Relaxed structures from a DFT study of interstitial Mo in In2O3 (Ia-3)

They can include metastable forms and reference structures, such as a clean host or a free molecule. Learned potentials proposed many of the starting structures, and made any amorphous part.

A periodic cell (In32MoO48, charge +4, atomic moments summing to 1.8 μB), relaxed in r2SCAN:
81
Lattice="0 0 -10.1568 0 10.1568 0 10.1568 0 0" pbc="T T T"
In 5.081 10.125 -10.155
O 3.405 1.302 -9.199
O 6.488 3.741 -9.18
O 1.412 6.395 -9.163
O 8.663 8.717 -9.133
Mo 1.193 1.202 -9.021
O 1.297 9.361 -8.858
O 9.293 1.338 -8.831
O 1.013 3.249 -8.845
O 8.834 5.954 -8.751
O 6.053 6.51 -8.808
O 4.083 8.71 -8.792
O 6.405 0.998 -8.745
O 3.744 4.115 -8.75
In 5.087 2.568 -7.922
In 10.09 7.532 -7.92
In 2.253 5.084 -7.582
In 7.233 5.095 -7.606
In 7.931 10.146 -7.599
In 3.061 10.014 -7.452
In 5.123 7.589 -7.246
In 9.956 2.704 -7.094
O 1.291 1.003 -6.818
O 3.762 6.043 -6.5
O 6.415 9.201 -6.502
O 4.101 1.419 -6.421
O 6.032 3.661 -6.403
O 8.745 4.219 -6.418
O 0.988 6.49 -6.425
O 9.2 8.754 -6.432
O 1.394 3.743 -6.074
O 8.697 1.364 -6.04
O 6.519 6.428 -6.039
O 3.727 8.763 -5.956
In 5.117 0.006 -5.051
In 10.124 0.009 -5.086
In 2.563 2.246 -5.091
In 5.104 5.107 -5.056
In 2.556 7.241 -5.067
In 7.613 7.966 -5.07
In 7.573 2.92 -5.032
In 0.002 5.12 -5.043
O 1.412 8.826 -4.195
O 6.499 1.353 -4.113
O 3.65 3.76 -4.129
O 8.72 6.429 -4.113
O 3.736 0.987 -3.679
O 1.004 1.411 -3.743
O 9.2 3.662 -3.746
O 1.349 6.046 -3.652
O 4.121 6.524 -3.736
O 6.047 8.726 -3.737
O 6.424 4.128 -3.641
O 8.82 9.213 -3.626
In 10.149 7.587 -2.971
In 5.096 2.551 -2.93
In 7.194 0.001 -2.581
In 2.915 5.125 -2.582
In 7.963 5.095 -2.55
In 2.248 10.083 -2.637
In 10.134 2.555 -2.239
In 5.095 7.617 -2.203
O 8.745 1.013 -1.488
O 4.24 3.76 -1.425
O 1.387 4.06 -1.425
O 6.43 6.055 -1.445
O 1.011 8.682 -1.427
O 3.731 9.194 -1.412
O 5.979 1.421 -1.332
O 9.216 6.538 -1.342
O 8.764 3.731 -0.967
O 3.657 6.417 -0.963
O 6.543 8.824 -0.952
O 1.34 1.287 -0.802
In 9.716 9.725 -0.408
In 2.785 3.05 -0.176
In 0.011 5.079 -0.051
In 7.555 2.235 -0.048
In 5.124 5.131 -0.001
In 7.582 7.189 -0.012
In 2.56 7.93 -0.023

A periodic cell (In32MoO48, charge +2, atomic moments summing to 3.5 μB), relaxed in r2SCAN:
81
Lattice="0 0 -10.1568 0 10.1568 0 10.1568 0 0" pbc="T T T"
In 5.079 10.14 -10.143
O 3.439 1.31 -9.17
O 6.499 3.744 -9.177
O 1.427 6.41 -9.161
O 8.673 8.749 -9.141
Mo 1.226 1.226 -8.936
O 0.992 3.438 -8.852
O 9.289 1.355 -8.828
O 3.752 4.112 -8.76
O 6.061 6.51 -8.809
O 4.118 8.707 -8.783
O 1.335 9.288 -8.807
O 6.411 1.002 -8.736
O 8.838 5.989 -8.737
In 5.073 2.561 -7.931
In 10.128 7.575 -7.932
In 7.943 0.001 -7.598
In 2.232 5.072 -7.602
In 7.247 5.096 -7.612
In 3.05 9.98 -7.436
In 5.131 7.583 -7.243
In 9.981 2.727 -7.113
O 1.311 0.991 -6.725
O 3.756 6.035 -6.506
O 6.425 9.202 -6.496
O 4.113 1.402 -6.411
O 6.036 3.657 -6.407
O 8.748 4.225 -6.411
O 0.986 6.498 -6.419
O 9.204 8.76 -6.424
O 8.709 1.38 -6.045
O 1.403 3.751 -6.049
O 6.524 6.425 -6.033
O 3.751 8.747 -5.937
In 10.141 0.019 -5.085
In 2.562 2.231 -5.09
In 5.1 5.099 -5.063
In 2.551 7.246 -5.066
In 7.627 7.971 -5.071
In 5.124 0.006 -5.038
In 7.584 2.919 -5.031
In 0.007 5.124 -5.038
O 1.425 8.838 -4.174
O 6.511 1.353 -4.102
O 3.657 3.755 -4.127
O 8.724 6.434 -4.103
O 1.002 1.427 -3.752
O 3.744 0.985 -3.664
O 9.203 3.667 -3.738
O 1.354 6.061 -3.652
O 4.131 6.524 -3.737
O 6.06 8.723 -3.729
O 6.426 4.13 -3.639
O 8.826 9.216 -3.632
In 5.098 2.55 -2.916
In 10.155 7.6 -2.95
In 2.92 5.131 -2.579
In 2.231 10.127 -2.587
In 7.213 10.154 -2.561
In 7.972 5.092 -2.536
In 0.001 2.564 -2.22
In 5.092 7.626 -2.192
O 8.749 1.021 -1.49
O 1.381 4.117 -1.455
O 4.227 3.75 -1.416
O 6.434 6.059 -1.439
O 1.022 8.672 -1.414
O 3.739 9.203 -1.402
O 5.99 1.425 -1.325
O 9.217 6.53 -1.337
O 8.76 3.738 -0.959
O 3.668 6.425 -0.96
O 1.358 1.334 -0.874
O 6.531 8.825 -0.946
In 9.796 9.794 -0.368
In 2.728 3.049 -0.182
In 7.576 2.231 -0.035
In 0.02 5.077 -0.022
In 5.124 5.123 0.001
In 7.602 7.212 -0.009
In 2.564 7.941 -0.005

A periodic cell (In32MoO48, charge +2, atomic moments summing to 2.1 μB), relaxed in r2SCAN:
81
Lattice="0 0 -10.1568 0 10.1568 0 10.1568 0 0" pbc="T T T"
In 5.078 10.141 -10.144
O 3.432 1.3 -9.174
O 6.496 3.743 -9.176
O 1.428 6.409 -9.159
O 8.671 8.749 -9.134
Mo 1.203 1.202 -8.961
O 0.989 3.43 -8.861
O 9.281 1.369 -8.816
O 3.751 4.11 -8.758
O 6.061 6.506 -8.807
O 4.124 8.706 -8.783
O 1.347 9.279 -8.793
O 6.411 1.004 -8.735
O 8.838 5.99 -8.736
In 5.072 2.56 -7.93
In 10.128 7.574 -7.928
In 7.941 0.005 -7.593
In 2.232 5.071 -7.602
In 7.248 5.094 -7.61
In 3.048 9.985 -7.437
In 5.132 7.584 -7.242
In 9.986 2.724 -7.116
O 1.301 0.988 -6.733
O 3.756 6.034 -6.507
O 6.425 9.203 -6.493
O 4.111 1.405 -6.412
O 6.036 3.656 -6.406
O 8.75 4.225 -6.41
O 0.986 6.495 -6.419
O 9.2 8.757 -6.421
O 1.405 3.75 -6.052
O 8.708 1.38 -6.039
O 6.524 6.425 -6.032
O 3.751 8.749 -5.937
In 10.143 0.019 -5.085
In 2.561 2.232 -5.091
In 5.099 5.099 -5.064
In 2.553 7.247 -5.068
In 7.626 7.971 -5.068
In 5.123 0.005 -5.038
In 7.584 2.92 -5.03
In 0.007 5.123 -5.038
O 1.427 8.838 -4.172
O 6.507 1.354 -4.102
O 3.656 3.756 -4.127
O 8.726 6.435 -4.102
O 1.004 1.428 -3.753
O 3.744 0.986 -3.667
O 9.203 3.669 -3.737
O 1.356 6.06 -3.656
O 4.131 6.524 -3.737
O 6.061 8.725 -3.728
O 6.426 4.131 -3.639
O 8.829 9.217 -3.626
In 5.096 2.552 -2.916
In 0.003 7.599 -2.95
In 7.213 0.001 -2.564
In 2.921 5.132 -2.578
In 2.235 10.128 -2.588
In 7.972 5.094 -2.536
In 0.005 2.57 -2.222
In 5.094 7.626 -2.192
O 8.751 1.027 -1.491
O 1.38 4.124 -1.455
O 4.227 3.751 -1.414
O 6.435 6.061 -1.438
O 1.028 8.671 -1.412
O 3.741 9.2 -1.405
O 5.991 1.426 -1.325
O 9.217 6.537 -1.334
O 8.758 3.741 -0.962
O 3.67 6.425 -0.959
O 1.373 1.347 -0.886
O 6.537 8.828 -0.945
In 9.783 9.782 -0.379
In 2.726 3.047 -0.178
In 7.575 2.234 -0.035
In 0.019 5.078 -0.022
In 5.124 5.123 0.001
In 7.599 7.212 -0.004
In 2.57 7.94 -0.001

A periodic cell (In32MoO48, charge +3, atomic moments summing to 2.8 μB), relaxed in r2SCAN:
81
Lattice="0 0 -10.1568 0 10.1568 0 10.1568 0 0" pbc="T T T"
In 5.072 10.132 -10.155
O 3.43 1.305 -9.183
O 6.489 3.735 -9.185
O 1.417 6.403 -9.169
O 8.671 8.741 -9.154
Mo 1.215 1.213 -8.951
O 0.98 3.426 -8.858
O 9.283 1.348 -8.829
O 3.741 4.105 -8.765
O 6.053 6.5 -8.816
O 4.112 8.704 -8.791
O 1.335 9.279 -8.809
O 6.406 0.994 -8.747
O 8.829 5.982 -8.744
In 5.068 2.556 -7.938
In 10.118 7.563 -7.936
In 2.225 5.068 -7.607
In 7.239 5.088 -7.618
In 7.935 10.15 -7.604
In 3.048 9.98 -7.448
In 5.125 7.576 -7.251
In 9.982 2.714 -7.114
O 1.307 0.979 -6.729
O 3.749 6.029 -6.514
O 6.419 9.196 -6.504
O 4.107 1.397 -6.422
O 6.03 3.649 -6.415
O 8.744 4.213 -6.422
O 0.979 6.489 -6.427
O 9.195 8.752 -6.434
O 8.704 1.371 -6.051
O 1.399 3.741 -6.058
O 6.517 6.418 -6.041
O 3.741 8.743 -5.949
In 10.133 0.008 -5.091
In 2.557 2.223 -5.095
In 5.093 5.092 -5.071
In 2.546 7.238 -5.073
In 7.617 7.962 -5.077
In 7.577 2.912 -5.039
In -0.001 5.116 -5.046
In 5.116 10.155 -5.047
O 1.419 8.828 -4.179
O 6.501 1.346 -4.111
O 3.649 3.748 -4.135
O 8.719 6.426 -4.112
O 0.994 1.416 -3.757
O 3.735 0.979 -3.673
O 9.196 3.659 -3.743
O 1.347 6.053 -3.662
O 4.123 6.516 -3.744
O 6.051 8.718 -3.736
O 6.42 4.122 -3.647
O 8.818 9.207 -3.638
In 10.148 7.591 -2.958
In 5.09 2.546 -2.925
In 2.913 5.124 -2.587
In 2.225 10.118 -2.598
In 7.204 10.148 -2.573
In 7.962 5.087 -2.546
In 10.151 2.557 -2.228
In 5.086 7.617 -2.201
O 8.744 1.006 -1.489
O 1.371 4.112 -1.459
O 4.214 3.741 -1.42
O 6.426 6.051 -1.445
O 1.006 8.675 -1.419
O 3.728 9.195 -1.41
O 5.983 1.418 -1.335
O 9.209 6.525 -1.344
O 8.753 3.728 -0.968
O 3.659 6.419 -0.967
O 6.526 8.818 -0.955
O 1.355 1.337 -0.88
In 9.791 9.792 -0.366
In 2.715 3.048 -0.183
In 7.564 2.225 -0.045
In 0.009 5.072 -0.03
In 5.116 5.117 -0.007
In 7.591 7.203 -0.015
In 2.558 7.935 -0.012

A periodic cell (In32MoO48, charge +5, atomic moments summing to 0.9 μB), relaxed in r2SCAN:
81
Lattice="0 0 -10.1568 0 10.1568 0 10.1568 0 0" pbc="T T T"
In 5.121 5.12 -10.141
In 7.574 7.171 -10.146
In 5.079 10.105 -10.145
O 3.231 1.268 -9.175
O 6.489 3.741 -9.159
O 1.411 6.4 -9.148
O 8.68 8.717 -9.123
Mo 1.109 1.1 -9.049
O 9.377 1.29 -8.866
O 0.985 3.218 -8.879
O 1.288 9.374 -8.854
O 6.045 6.505 -8.791
O 4.063 8.721 -8.778
O 6.407 1.003 -8.745
O 3.748 4.09 -8.719
O 8.83 5.943 -8.746
In 5.108 2.585 -7.88
In 10.069 7.496 -7.893
In 2.276 5.1 -7.566
In 7.241 5.097 -7.586
In 7.914 10.124 -7.59
In 3.076 10.013 -7.407
In 5.126 7.587 -7.232
In 10.018 2.737 -7.078
O 1.275 0.974 -6.912
O 3.779 6.046 -6.482
O 6.409 9.202 -6.49
O 4.098 1.432 -6.408
O 6.052 3.67 -6.377
O 8.768 4.218 -6.416
O 0.998 6.483 -6.411
O 9.192 8.748 -6.421
O 8.724 1.37 -6.089
O 1.437 3.743 -6.06
O 6.531 6.433 -6.027
O 3.741 8.761 -5.93
In 10.113 0.004 -5.079
In 2.588 2.269 -5.05
In 2.57 7.234 -5.053
In 5.125 0.01 -5.035
In 7.593 2.919 -5.03
In 0.015 5.115 -5.032
In 5.124 5.119 -5.032
In 7.613 7.962 -5.049
O 1.411 8.823 -4.206
O 6.509 1.359 -4.112
O 3.673 3.773 -4.105
O 8.729 6.426 -4.106
O 3.745 0.991 -3.667
O 1.008 1.405 -3.747
O 9.208 3.662 -3.746
O 4.129 6.525 -3.717
O 6.05 8.723 -3.725
O 6.438 4.123 -3.625
O 1.364 6.038 -3.646
O 8.832 9.217 -3.591
In 0.01 7.569 -2.979
In 5.101 2.564 -2.917
In 2.262 10.063 -2.654
In 7.176 0.004 -2.582
In 2.924 5.121 -2.564
In 7.967 5.102 -2.544
In 10.13 2.561 -2.242
In 5.108 7.607 -2.189
O 8.721 1.03 -1.478
O 4.226 3.736 -1.389
O 1.377 4.059 -1.429
O 6.432 6.045 -1.427
O 1.032 8.674 -1.431
O 3.735 9.186 -1.401
O 5.947 1.404 -1.327
O 9.222 6.559 -1.326
O 8.754 3.73 -0.963
O 3.667 6.404 -0.948
O 6.565 8.826 -0.934
O 1.297 1.282 -0.779
In 9.636 9.636 -0.518
In 7.5 2.257 -0.087
In 2.748 3.069 -0.14
In 0.01 5.074 -0.046
In 2.566 7.908 -0.026

A periodic cell (In32MoO48, charge +4, atomic moments summing to 1.8 μB), relaxed in r2SCAN:
81
Lattice="0 0 -10.1568 0 10.1568 0 10.1568 0 0" pbc="T T T"
In 0.03 0.037 -10.15
In 7.56 7.369 -10.106
In 2.742 8.163 -10.037
In 9.78 4.641 -9.729
O 1.357 6.416 -9.385
O 3.681 1.379 -9.214
O 6.558 3.79 -9.23
O 8.775 8.848 -9.204
O 9.237 1.506 -8.847
O 3.758 4.161 -8.763
O 6.014 6.542 -8.836
O 4.233 8.849 -8.782
O 6.449 1.014 -8.74
O 1.064 3.616 -8.719
O 8.779 6.119 -8.707
O 1.4 9.201 -8.734
In 5.119 2.581 -7.981
In 0.017 7.676 -7.95
In 2.939 0.085 -7.605
In 7.986 0.057 -7.637
In 7.222 5.116 -7.605
In 2.272 5.055 -7.547
In 5.122 7.678 -7.262
In 0.018 2.541 -7.204
O 8.845 4.174 -6.555
O 1.38 1.019 -6.526
O 3.767 6.111 -6.512
O 6.452 9.244 -6.536
O 4.147 1.488 -6.441
O 6.071 3.69 -6.441
O 1.024 6.532 -6.408
O 9.227 8.773 -6.433
O 8.74 1.392 -6.073
O 6.536 6.469 -6.061
O 3.689 8.883 -6.064
O 1.439 3.798 -5.973
In 0.031 0.092 -5.152
In 5.125 0.065 -5.117
In 2.58 2.206 -5.103
In 7.631 2.926 -5.111
In 5.137 5.125 -5.131
In 10.138 5.124 -5.1
In 2.61 7.373 -5.102
In 7.6 8.035 -5.138
O 3.753 3.726 -4.217
O 6.54 1.389 -4.14
O 8.774 6.508 -4.09
O 1.445 8.872 -4.142
O 1.003 1.453 -3.757
O 4.114 6.527 -3.768
O 6.055 8.768 -3.768
O 8.762 9.364 -3.78
O 3.78 1.001 -3.677
O 9.217 3.729 -3.745
O 6.437 4.165 -3.677
O 1.348 6.142 -3.237
In 10.025 7.91 -3.089
In 5.145 2.541 -2.932
In 3.104 4.95 -2.691
In 2.26 0.055 -2.579
In 7.256 0.055 -2.565
In 7.95 5.106 -2.575
In 10.142 2.521 -2.25
In 5.089 7.678 -2.247
O 8.852 0.949 -1.442
O 6.073 1.463 -1.371
O 4.147 3.658 -1.373
O 6.46 6.123 -1.427
O 3.756 9.234 -1.431
O 1.346 4.272 -1.329
O 9.37 6.484 -1.321
O 0.969 8.527 -1.324
Mo 1.116 6.325 -1.205
O 1.44 1.372 -1.009
O 8.696 3.709 -1.033
O 3.453 6.427 -1.008
O 6.505 8.859 -0.997
In 5.133 0.086 -0.023
In 7.601 2.16 -0.019
In 2.59 2.899 -0.008
In 5.097 5.106 -0.02

A periodic cell (In64MoO96, charge +4, atomic moments summing to 1.8 μB), relaxed in r2SCAN:
161
Lattice="-10.1568 -10.1568 0 -10.1568 0 -10.1568 0 -10.1568 -10.1568" pbc="T T T"
In -15.188 -15.185 -20.308
O -11.654 -11.587 -19.293
Mo -19.114 -19.111 -19.175
O -14.266 -13.82 -18.953
O -16.567 -16.206 -18.896
In -13.039 -15.251 -17.753
In -12.37 -10.166 -17.749
In -15.233 -12.692 -17.428
In -10.346 -7.466 -17.235
O -8.86 -9.16 -16.989
O -16.551 -14.278 -16.657
O -13.887 -11.133 -16.656
O -16.217 -18.895 -16.579
O -14.277 -16.662 -16.56
O -11.105 -11.555 -16.6
O -18.913 -16.576 -16.227
O -13.801 -13.892 -16.207
O -11.612 -8.798 -16.189
In -12.695 -17.434 -15.242
In -15.211 -15.218 -15.214
In -17.751 -13.045 -15.248
In -12.705 -12.36 -15.223
In -10.172 -10.166 -15.243
In -7.595 -7.925 -15.242
O -13.824 -18.958 -14.274
O -16.662 -16.56 -14.284
O -11.576 -13.894 -14.275
O -8.736 -11.488 -14.312
O -13.808 -8.832 -14.266
O -9.177 -8.725 -14.005
O -11.129 -16.661 -13.894
O -16.206 -13.809 -13.889
O -14.273 -11.581 -13.892
O -11.119 -6.513 -13.91
O -13.888 -16.212 -13.806
O -18.957 -14.271 -13.823
O -8.832 -14.275 -13.799
O -11.503 -11.123 -13.827
O -6.426 -9.18 -13.834
In -15.247 -17.759 -13.04
In -10.166 -12.692 -13.049
In -17.431 -15.242 -12.696
In -12.359 -15.226 -12.712
In -13.048 -10.169 -12.693
In -7.951 -10.173 -12.719
In -2.957 -10.158 -12.747
In -12.355 -5.085 -12.694
In -10.177 -17.758 -12.379
In -15.22 -12.714 -12.361
In -5.085 -12.689 -12.36
In -10.161 -7.628 -12.376
O -11.563 -19.309 -11.644
O -8.771 -16.251 -11.573
O -13.888 -14.279 -11.579
O -19.31 -11.634 -11.575
O -16.6 -11.121 -11.562
O -6.408 -11.139 -11.596
O -11.513 -9.186 -11.594
O -8.827 -6.05 -11.595
O -11.119 -13.83 -11.508
O -9.178 -11.598 -11.514
O -14.312 -8.736 -11.486
O -4.13 -8.735 -11.504
O -6.06 -6.506 -11.505
O -11.116 -3.612 -11.49
O -8.746 -8.829 -11.174
O -11.542 -16.605 -11.111
O -16.657 -13.897 -11.131
O -6.514 -13.91 -11.12
O -13.828 -11.507 -11.121
O -3.607 -11.488 -11.12
O -11.596 -6.413 -11.141
In -7.384 -17.251 -10.319
In -10.164 -15.241 -10.188
In -12.694 -13.051 -10.168
In -17.75 -12.375 -10.177
In -7.622 -12.379 -10.16
In -15.243 -10.175 -10.167
In -10.168 -10.177 -10.172
In -5.079 -10.171 -10.157
In -12.715 -7.957 -10.173
In -2.584 -7.939 -10.185
In -7.625 -7.293 -10.171
In -10.157 -5.083 -10.175
In -5.087 -5.09 -10.168
In -12.746 -2.961 -10.162
O -8.723 -14.031 -9.18
O -11.589 -11.524 -9.184
O -16.913 -8.849 -9.208
O -6.498 -8.831 -9.192
O -13.828 -6.425 -9.183
O -3.658 -6.42 -9.191
O -8.762 -3.648 -9.168
O -8.848 -0.778 -8.86
O -9.142 -17.074 -8.827
O -14.269 -13.805 -8.833
O -16.227 -11.598 -8.791
O -6.046 -11.599 -8.827
O -3.672 -9.172 -8.751
O -11.165 -8.752 -8.827
O -0.847 -8.823 -8.82
O -9.191 -6.489 -8.827
O -11.481 -14.326 -8.741
O -8.824 -11.187 -8.745
O -13.99 -9.186 -8.726
O -6.427 -6.05 -8.746
O -11.508 -4.15 -8.741
In -10.174 -12.728 -7.954
In -5.097 -7.622 -7.962
In -15.222 -7.598 -7.931
In -10.214 -2.61 -7.928
In -7.916 -15.236 -7.579
In -12.371 -10.167 -7.628
In -7.29 -10.175 -7.624
In -7.961 -5.095 -7.621
In -2.927 -5.064 -7.635
In -17.248 -10.296 -7.46
In -10.168 -7.627 -7.292
In -5.047 -2.587 -7.258
O -13.912 -11.122 -6.516
O -8.827 -9.197 -6.49
O -11.501 -6.064 -6.502
O -6.431 -4.114 -6.509
O -9.176 -13.832 -6.426
O -11.139 -11.602 -6.413
O -6.051 -8.748 -6.427
O -4.121 -6.51 -6.428
O -1.413 -5.941 -6.429
O -9.19 -3.663 -6.416
O -6.5 -11.505 -6.058
O -11.593 -8.829 -6.05
O -8.743 -6.43 -6.05
O -3.655 -3.746 -6.043
O -6.444 -1.398 -5.955
In -12.697 -12.358 -5.087
In -10.176 -10.16 -5.084
In -5.08 -10.168 -5.092
In -7.618 -7.964 -5.096
In -10.165 -5.092 -5.085
In -5.09 -5.086 -5.089
In -7.633 -2.92 -5.064
In -10.155 -15.198 -5.042
In -15.202 -10.155 -5.046
In -2.596 -7.252 -5.036
O -8.742 -11.515 -4.15
O -6.511 -6.43 -4.114
O -1.448 -3.746 -4.106
O -6.416 -9.192 -3.662
O -3.748 -6.035 -3.651
O -6.041 -3.648 -3.749
O -4.107 -1.444 -3.749
O -11.492 -11.119 -3.616
O -9.162 -8.766 -3.646
In -10.163 -12.746 -2.958
In -5.057 -7.636 -2.927
In -7.921 -10.228 -2.621
In -7.253 -5.041 -2.59
O -3.744 -4.099 -1.45
O -5.914 -6.41 -1.42
O -8.823 -8.86 -0.787
In -0.439 -0.433 -0.404

A periodic cell (In64MoO96, charge +6), relaxed in r2SCAN:
161
Lattice="-10.1568 -10.1568 0 -10.1568 0 -10.1568 0 -10.1568 -10.1568" pbc="T T T"
O -11.65 -11.613 -19.296
Mo -19.227 -19.227 -19.228
O -16.554 -16.218 -18.851
O -14.284 -13.844 -18.947
In -12.4 -10.209 -17.76
In -13.037 -15.258 -17.741
In -15.236 -12.693 -17.432
O -8.843 -9.171 -17.17
In -10.256 -7.43 -17.176
O -13.894 -11.146 -16.657
O -16.218 -18.853 -16.555
O -16.531 -14.265 -16.639
O -11.099 -11.553 -16.616
O -14.265 -16.64 -16.53
O -11.57 -8.799 -16.285
O -18.851 -16.554 -16.217
O -13.791 -13.889 -16.212
In -17.742 -13.038 -15.257
In -12.693 -17.434 -15.236
In -15.193 -15.193 -15.192
In -12.716 -12.37 -15.211
In -10.198 -10.191 -15.228
In -5.051 -10.161 -15.189
In -7.559 -7.891 -15.19
O -13.844 -18.948 -14.284
O -16.64 -16.532 -14.265
O -11.576 -13.898 -14.277
O -8.738 -11.497 -14.311
O -13.792 -8.84 -14.289
O -9.184 -8.724 -14.078
O -11.144 -16.657 -13.894
O -16.213 -13.792 -13.888
O -14.278 -11.577 -13.897
O -11.116 -6.527 -13.941
O -13.888 -16.213 -13.791
O -18.947 -14.285 -13.844
O -8.839 -14.291 -13.79
O -11.51 -11.135 -13.829
O -6.43 -9.182 -13.817
In -15.258 -17.742 -13.037
In -10.165 -12.705 -13.047
In -3.001 -10.15 -12.78
In -17.433 -15.237 -12.692
In -12.37 -15.211 -12.717
In -13.047 -10.166 -12.706
In -7.947 -10.196 -12.721
In -12.366 -5.092 -12.713
In -10.209 -17.761 -12.4
In -15.21 -12.718 -12.369
In -5.09 -12.714 -12.367
In -10.165 -7.631 -12.399
O -11.614 -19.295 -11.65
O -8.797 -16.288 -11.568
O -13.897 -14.279 -11.575
O -19.296 -11.652 -11.611
O -6.4 -11.172 -11.606
O -16.616 -11.101 -11.551
O -11.511 -9.184 -11.608
O -8.837 -6.051 -11.609
O -11.135 -13.829 -11.51
O -9.182 -11.608 -11.511
O -4.188 -8.757 -11.523
O -14.312 -8.74 -11.495
O -6.073 -6.504 -11.497
O -11.121 -3.571 -11.483
O -8.751 -8.836 -11.207
O -11.607 -6.402 -11.171
O -11.552 -16.616 -11.099
O -16.656 -13.895 -11.144
O -6.526 -13.942 -11.117
O -13.828 -11.512 -11.134
O -3.569 -11.484 -11.121
In -7.426 -17.178 -10.256
In -2.679 -7.91 -10.257
In -10.191 -15.226 -10.2
In -12.706 -13.048 -10.164
In -17.76 -12.401 -10.207
In -7.63 -12.4 -10.165
In -15.226 -10.201 -10.19
In -10.181 -10.182 -10.181
In -5.091 -10.196 -10.162
In -12.721 -7.949 -10.195
In -7.634 -7.302 -10.182
In -15.188 -5.052 -10.16
In -10.163 -5.092 -10.195
In -5.107 -5.082 -10.164
In -12.78 -3.001 -10.15
O -8.723 -14.08 -9.184
O -11.608 -11.512 -9.182
O -17.178 -8.842 -9.169
O -6.495 -8.841 -9.204
O -13.817 -6.431 -9.181
O -3.685 -6.408 -9.194
O -8.784 -3.624 -9.164
O -0.736 -8.955 -8.922
O -8.921 -0.736 -8.949
O -9.167 -17.18 -8.84
O -14.291 -13.792 -8.839
O -16.285 -11.569 -8.797
O -6.05 -11.611 -8.837
O -8.835 -11.208 -8.751
O -3.624 -9.165 -8.784
O -11.207 -8.752 -8.835
O -9.205 -6.495 -8.839
O -6.447 -6.056 -8.752
O -11.523 -4.187 -8.755
O -11.496 -14.312 -8.738
O -14.078 -9.185 -8.723
In -5.114 -7.62 -7.971
In -10.195 -12.722 -7.948
In -15.189 -7.56 -7.889
In -10.257 -2.679 -7.91
In -7.889 -15.19 -7.558
In -12.399 -10.166 -7.63
In -7.301 -10.183 -7.634
In -7.972 -5.115 -7.618
In -2.938 -5.061 -7.638
In -17.182 -10.259 -7.426
In -10.182 -7.635 -7.301
In -5.064 -2.595 -7.261
O -13.94 -11.118 -6.526
O -8.84 -9.206 -6.494
O -11.498 -6.074 -6.503
O -1.398 -5.944 -6.451
O -6.441 -4.121 -6.517
O -9.182 -13.818 -6.429
O -11.171 -11.608 -6.4
O -6.054 -8.754 -6.446
O -4.12 -6.518 -6.441
O -9.195 -3.686 -6.408
O -6.503 -11.499 -6.073
O -11.61 -8.838 -6.05
O -8.752 -6.448 -6.054
O -3.666 -3.752 -6.045
O -6.45 -1.401 -5.942
In -10.161 -15.19 -5.052
In -12.713 -12.368 -5.09
In -10.195 -10.164 -5.09
In -5.081 -10.166 -5.107
In -7.619 -7.973 -5.113
In -2.595 -7.262 -5.064
In -10.165 -5.108 -5.081
In -5.096 -5.098 -5.096
In -7.638 -2.94 -5.059
O -8.756 -11.524 -4.186
O -6.518 -6.442 -4.119
O -1.461 -3.756 -4.114
O -6.045 -3.667 -3.751
O -4.114 -1.461 -3.755
O -6.409 -9.196 -3.684
O -3.751 -6.047 -3.665
O -11.483 -11.122 -3.568
O -9.165 -8.786 -3.623
In -10.15 -12.782 -2.999
In -5.06 -7.64 -2.938
In -7.909 -10.26 -2.678
In -7.261 -5.065 -2.595
O -3.755 -4.115 -1.461
O -5.941 -6.452 -1.398
O -8.957 -8.929 -0.736
In -0.636 -0.635 -0.636
